Relaxed structures: MoN

In MoN, every N atom was replaced by C, P or As. Each began in the structure of MoN, and the atoms and the lattice relaxed within its symmetry.

MoC (P63/mmc), relaxed in LDA (VASP):
{"group": "P6_3/mmc", "cell": {"a": 2.877, "c": 5.662}, "sites": [["C", "2d", "1/3", "2/3", 0.75], ["Mo", "2a", 0, 0, 0]]}

MoP (P63/mmc), relaxed in LDA (VASP):
{"group": "P6_3/mmc", "cell": {"a": 3.186, "c": 6.377}, "sites": [["Mo", "2a", 0, 0, 0], ["P", "2d", "1/3", "2/3", 0.75]]}

MoAs (P63/mmc), unstable to distortion according to a learned potential, relaxed in LDA (VASP):
{"group": "P6_3/mmc", "cell": {"a": 3.288, "c": 6.675}, "sites": [["As", "2d", "1/3", "2/3", 0.75], ["Mo", "2a", 0, 0, 0]]}

MoC (P63/mmc), held on the lattice of MoN, relaxed in LDA (VASP):
{"group": "P6_3/mmc", "cell": {"a": 2.817, "c": 5.624}, "sites": [["C", "2d", "1/3", "2/3", 0.75], ["Mo", "2a", 0, 0, 0]]}
